Relaxed structures: MgHf3N

Films of MgHf3N with (110) faces were cut to different thicknesses. Each has the bulk's composition, and bare surfaces. Indices refer to the conventional cell of the ordered crystal (Cmcm). The in-plane lattice was held at the bulk's, and all atoms relaxed.

MgHf3N (Cmcm), relaxed in PBEsol:
{"group": "Cmcm", "cell": {"a": 3.241, "b": 11.809, "c": 9.11}, "sites": [["Hf", "4c", 0, 0.0256, 0.25], ["Hf", "8f", 0, 0.3775, 0.0294], ["Mg", "4c", 0, 0.2544, 0.75], ["N", "4a", 0, 0, 0]]}

The (110) surface of MgHf3N (Cmcm), 6.3 Å film, relaxed in r2SCAN:
20
Lattice="9.1861 0 0 0 6.1369 0 0 0 18.4844" pbc="T T F"
Mg 6.89 3.745 6.503
Hf 0.393 5.223 6.72
Hf 4.2 5.223 6.72
N 0.014 0.781 7.716
N 4.579 0.781 7.716
Hf 6.89 0.48 7.848
Hf 2.297 1.216 7.772
Mg 2.297 4.112 8.584
Hf 4.906 2.708 8.676
Hf 8.874 2.708 8.676
Hf 0.312 6.007 9.808
Hf 4.281 6.007 9.808
Mg 6.89 4.604 9.9
Hf 2.297 2.099 10.636
Hf 6.89 1.363 10.713
N 4.607 1.797 10.769
N 9.172 1.797 10.769
Hf 4.987 3.493 11.764
Hf 8.793 3.493 11.764
Mg 2.297 4.97 11.982

The (110) surface of MgHf3N (Cmcm), 6.3 Å film, relaxed in PBEsol:
20
Lattice="9.1104 0 0 0 6.1227 0 0 0 18.4844" pbc="T T F"
Mg 6.833 3.704 6.505
Hf 0.39 5.185 6.776
Hf 4.165 5.185 6.776
N 0.021 0.791 7.725
N 4.534 0.791 7.725
Hf 6.833 0.509 7.824
Hf 2.278 1.205 7.795
Mg 2.278 4.088 8.64
Hf 4.875 2.695 8.678
Hf 8.791 2.695 8.678
Mg 6.833 4.607 9.845
Hf 0.32 6 9.807
Hf 4.235 6 9.807
Hf 6.833 1.368 10.689
Hf 2.278 2.064 10.661
N 4.576 1.782 10.759
N 9.089 1.782 10.759
Hf 4.946 3.511 11.708
Hf 8.72 3.511 11.708
Mg 2.278 4.991 11.98

The (110) surface of MgHf3N (Cmcm), 9.4 Å film, relaxed in r2SCAN:
30
Lattice="9.1861 0 0 0 6.1369 0 0 0 21.6095" pbc="T T F"
Mg 6.89 3.751 6.634
Hf 0.412 5.19 6.7
Hf 4.182 5.19 6.7
N 0.005 0.767 7.66
N 4.588 0.767 7.66
Hf 2.297 1.211 7.68
Hf 6.89 0.518 7.799
Mg 2.297 4.073 8.618
Hf 4.874 2.661 8.763
Hf 8.905 2.661 8.763
Hf 0.279 6.002 9.715
Hf 4.314 6.002 9.715
Mg 6.89 4.574 9.9
Hf 6.89 1.417 10.823
N 0 1.719 10.805
N 4.593 1.719 10.805
Hf 2.297 2.021 10.786
Mg 2.297 5.001 11.709
Hf 4.872 3.573 11.894
Hf 8.907 3.573 11.894
Hf 0.281 0.777 12.846
Hf 4.312 0.777 12.846
Mg 6.89 5.503 12.992
Hf 2.297 2.921 13.811
Hf 6.89 2.228 13.93
N 4.598 2.671 13.949
N 9.181 2.671 13.949
Hf 5.005 4.386 14.909
Hf 8.775 4.386 14.909
Mg 2.297 5.824 14.975

The (110) surface of MgHf3N (Cmcm), 9.4 Å film, relaxed in PBEsol:
30
Lattice="9.1104 0 0 0 6.1227 0 0 0 21.6095" pbc="T T F"
Mg 6.833 3.724 6.659
Hf 0.396 5.169 6.752
Hf 4.159 5.169 6.752
N 4.557 0.785 7.675
N 9.109 0.785 7.675
Hf 2.278 1.169 7.736
Hf 6.833 0.534 7.803
Mg 2.278 4.06 8.649
Hf 4.829 2.638 8.782
Hf 8.837 2.638 8.782
Hf 0.277 5.987 9.729
Hf 4.278 5.987 9.729
Mg 6.833 4.565 9.881
Hf 6.833 1.422 10.828
N 0 1.715 10.805
N 4.555 1.715 10.805
Hf 2.278 2.008 10.782
Mg 2.278 4.988 11.728
Hf 4.833 3.567 11.881
Hf 8.833 3.567 11.881
Hf 0.274 0.792 12.828
Hf 4.282 0.792 12.828
Mg 6.833 5.493 12.961
Hf 2.278 2.896 13.807
Hf 6.833 2.262 13.874
N 0.002 2.646 13.935
N 4.553 2.646 13.935
Hf 4.951 4.385 14.858
Hf 8.714 4.385 14.858
Mg 2.278 5.83 14.95

The (110) surface of MgHf3N (Cmcm), 12.5 Å film, relaxed in r2SCAN:
40
Lattice="9.1861 0 0 0 6.1369 0 0 0 24.7345" pbc="T T F"
Mg 6.89 3.733 6.635
Hf 0.387 5.192 6.686
Hf 4.206 5.192 6.686
N 4.594 0.773 7.649
N 9.185 0.773 7.649
Hf 2.297 1.188 7.683
Hf 6.89 0.506 7.797
Mg 2.297 4.067 8.581
Hf 4.869 2.653 8.759
Hf 8.91 2.653 8.759
Hf 0.278 5.984 9.694
Hf 4.316 5.984 9.694
Mg 6.89 4.569 9.949
Hf 2.297 1.991 10.717
Hf 6.89 1.405 10.814
N 4.601 1.712 10.791
N 9.178 1.712 10.791
Mg 2.297 4.972 11.69
Hf 4.858 3.544 11.956
Hf 8.921 3.544 11.956
Hf 0.265 0.754 12.778
Hf 4.328 0.754 12.778
Mg 6.89 5.463 13.045
N 0.008 2.586 13.943
N 4.585 2.586 13.943
Hf 2.297 2.893 13.921
Hf 6.89 2.307 14.018
Mg 2.297 5.866 14.785
Hf 4.871 4.451 15.04
Hf 8.909 4.451 15.04
Hf 0.276 1.645 15.976
Hf 4.317 1.645 15.976
Mg 6.89 0.231 16.154
Hf 2.297 3.792 16.937
Hf 6.89 3.11 17.051
N 0.001 3.525 17.085
N 4.592 3.525 17.085
Hf 4.98 5.243 18.049
Hf 8.799 5.243 18.049
Mg 2.297 0.565 18.099

The (110) surface of MgHf3N (Cmcm), 12.5 Å film, relaxed in PBEsol:
40
Lattice="9.1104 0 0 0 6.1227 0 0 0 24.7345" pbc="T T F"
Mg 6.833 3.706 6.666
Hf 0.383 5.166 6.756
Hf 4.172 5.166 6.756
N 0 0.787 7.682
N 4.555 0.787 7.682
Hf 2.278 1.17 7.732
Hf 6.833 0.513 7.814
Mg 2.278 4.051 8.641
Hf 4.836 2.636 8.79
Hf 8.83 2.636 8.79
Hf 0.278 5.972 9.721
Hf 4.277 5.972 9.721
Mg 6.833 4.565 9.959
Hf 2.278 1.974 10.744
Hf 6.833 1.416 10.826
N 4.566 1.706 10.797
N 9.1 1.706 10.797
Mg 2.278 4.964 11.716
Hf 4.805 3.525 11.958
Hf 8.86 3.525 11.958
Hf 0.25 0.763 12.777
Hf 4.305 0.763 12.777
Mg 6.833 5.446 13.019
N 0.011 2.582 13.937
N 4.544 2.582 13.937
Hf 2.278 2.872 13.908
Hf 6.833 2.314 13.99
Mg 2.278 5.845 14.775
Hf 4.833 4.439 15.014
Hf 8.832 4.439 15.014
Hf 0.281 1.652 15.945
Hf 4.275 1.652 15.945
Mg 6.833 0.237 16.094
Hf 2.278 3.775 16.92
Hf 6.833 3.118 17.002
N 0 3.502 17.053
N 4.555 3.502 17.053
Hf 4.939 5.245 17.979
Hf 8.727 5.245 17.979
Mg 2.278 0.582 18.069
